Relaxed structures: Sn2Si2CGe3

In Sn2Si2CGe3, every Sn atom was replaced by Zr, Hf or Pb. Each began in the structure of Sn2Si2CGe3, and the atoms and the lattice relaxed within its symmetry.

Sn2Si2CGe3 (Cmm2), relaxed in PBEsol (GPAW):
{"group": "Cmm2", "cell": {"a": 7.631, "b": 7.898, "c": 5.628}, "sites": [["C", "2a", 0, 0, 0.2217], ["Ge", "2b", 0, 0.5, 0.2182], ["Ge", "4c", 0.25, 0.25, 0.784], ["Si", "4d", 0.2162, 0, 0.0256], ["Sn", "4e", 0, 0.2291, 0.4704]]}

Sn2Si2CGe3 (Cmm2), relaxed in LDA (VASP):
{"group": "Cmm2", "cell": {"a": 7.619, "b": 7.86, "c": 5.586}, "sites": [["C", "2a", 0, 0, 0.2203], ["Ge", "2b", 0, 0.5, 0.217], ["Ge", "4c", 0.25, 0.25, 0.7842], ["Si", "4d", 0.216, 0, 0.0258], ["Sn", "4e", 0, 0.2297, 0.4714]]}

Sn2Si2CGe3 (Cmm2), relaxed in SOGGA (VASP):
{"group": "Cmm2", "cell": {"a": 7.534, "b": 7.868, "c": 5.637}, "sites": [["C", "2a", 0, 0, 0.2211], ["Ge", "2b", 0, 0.5, 0.2174], ["Ge", "4c", 0.25, 0.25, 0.7868], ["Si", "4d", 0.2158, 0, 0.0252], ["Sn", "4e", 0, 0.2284, 0.4687]]}

Zr2Si2CGe3 (Cmm2), unstable to distortion according to a learned potential, relaxed in PBEsol (GPAW):
{"group": "Cmm2", "cell": {"a": 5.408, "b": 8.436, "c": 6.429}, "sites": [["C", "2a", 0, 0, 0.1663], ["Ge", "2b", 0, 0.5, 0.4062], ["Ge", "4c", 0.25, 0.25, 0.7907], ["Si", "4d", 0.2241, 0.5, 0.0017], ["Zr", "4e", 0, 0.1755, 0.4214]]}

Zr2Si2CGe3 (Cmm2), unstable to distortion according to a learned potential, relaxed in SOGGA (VASP):
{"group": "Cmm2", "cell": {"a": 5.394, "b": 8.439, "c": 6.369}, "sites": [["C", "2a", 0, 0, 0.1652], ["Ge", "2b", 0, 0.5, 0.4079], ["Ge", "4c", 0.25, 0.25, 0.792], ["Si", "4d", 0.2237, 0.5, 0.0011], ["Zr", "4e", 0, 0.1756, 0.4204]]}

Hf2Si2CGe3 (Cmm2), unstable to distortion according to a learned potential, relaxed in PBEsol (GPAW):
{"group": "Cmm2", "cell": {"a": 5.416, "b": 8.394, "c": 6.415}, "sites": [["C", "2a", 0, 0, 0.1698], ["Ge", "2b", 0, 0.5, 0.4032], ["Ge", "4c", 0.25, 0.25, 0.7898], ["Hf", "4e", 0, 0.1777, 0.4218], ["Si", "4d", 0.2251, 0.5, 0.0019]]}

Hf2Si2CGe3 (Cmm2), unstable to distortion according to a learned potential, relaxed in SOGGA (VASP):
{"group": "Cmm2", "cell": {"a": 5.392, "b": 8.38, "c": 6.343}, "sites": [["C", "2a", 0, 0, 0.1695], ["Ge", "2b", 0, 0.5, 0.4063], ["Ge", "4c", 0.25, 0.25, 0.7904], ["Hf", "4e", 0, 0.1776, 0.4202], ["Si", "4d", 0.2244, 0.5, 0.0015]]}

Pb2Si2CGe3 (Cmm2), unstable to distortion according to a learned potential, relaxed in r2SCAN (VASP):
{"group": "Cmm2", "cell": {"a": 7.142, "b": 8.176, "c": 6.242}, "sites": [["C", "2a", 0, 0, 0.1813], ["Ge", "2b", 0, 0.5, 0.2313], ["Ge", "4c", 0.25, 0.25, 0.8105], ["Pb", "4e", 0, 0.2179, 0.4601], ["Si", "4d", 0.2209, 0, 0.0232]]}

Pb2Si2CGe3 (Cmm2), unstable to distortion according to a learned potential, relaxed in PBEsol (GPAW):
{"group": "Cmm2", "cell": {"a": 7.051, "b": 8.18, "c": 6.257}, "sites": [["C", "2a", 0, 0, 0.1858], ["Ge", "2b", 0, 0.5, 0.2351], ["Ge", "4c", 0.25, 0.25, 0.8107], ["Pb", "4e", 0, 0.2152, 0.4557], ["Si", "4d", 0.2209, 0, 0.0232]]}

Pb2Si2CGe3 (Cmm2), unstable to distortion according to a learned potential, relaxed in LDA (VASP):
{"group": "Cmm2", "cell": {"a": 6.957, "b": 8.162, "c": 6.296}, "sites": [["C", "2a", 0, 0, 0.1789], ["Ge", "2b", 0, 0.5, 0.2385], ["Ge", "4c", 0.25, 0.25, 0.8137], ["Pb", "4e", 0, 0.212, 0.4544], ["Si", "4d", 0.2228, 0, 0.0233]]}

Pb2Si2CGe3 (Cmm2), unstable to distortion according to a learned potential, relaxed in SOGGA (VASP):
{"group": "Cmm2", "cell": {"a": 6.957, "b": 8.158, "c": 6.273}, "sites": [["C", "2a", 0, 0, 0.184], ["Ge", "2b", 0, 0.5, 0.2363], ["Ge", "4c", 0.25, 0.25, 0.8136], ["Pb", "4e", 0, 0.2132, 0.4535], ["Si", "4d", 0.222, 0, 0.0227]]}

Pb2Si2CGe3 (Cmm2), held on the lattice of Sn2Si2CGe3, relaxed in r2SCAN (VASP):
{"group": "Cmm2", "cell": {"a": 7.699, "b": 7.891, "c": 5.603}, "sites": [["C", "2a", 0, 0, 0.2139], ["Ge", "2b", 0, 0.5, 0.191], ["Ge", "4c", 0.25, 0.25, 0.7973], ["Pb", "4e", 0, 0.2386, 0.4735], ["Si", "4d", 0.2105, 0, 0.0267]]}

Pb2Si2CGe3 (Cmm2), held on the lattice of Sn2Si2CGe3, relaxed in PBEsol (GPAW):
{"group": "Cmm2", "cell": {"a": 7.632, "b": 7.898, "c": 5.627}, "sites": [["C", "2a", 0, 0, 0.2265], ["Ge", "2b", 0, 0.5, 0.1758], ["Ge", "4c", 0.25, 0.25, 0.8], ["Pb", "4e", 0, 0.2429, 0.4696], ["Si", "4d", 0.2038, 0, 0.0292]]}

Pb2Si2CGe3 (Cmm2), held on the lattice of Sn2Si2CGe3, relaxed in SOGGA (VASP):
{"group": "Cmm2", "cell": {"a": 7.535, "b": 7.868, "c": 5.636}, "sites": [["C", "2a", 0, 0, 0.2352], ["Ge", "2b", 0, 0.5, 0.1585], ["Ge", "4c", 0.25, 0.25, 0.8059], ["Pb", "4e", 0, 0.2481, 0.4667], ["Si", "4d", 0.198, 0, 0.0306]]}
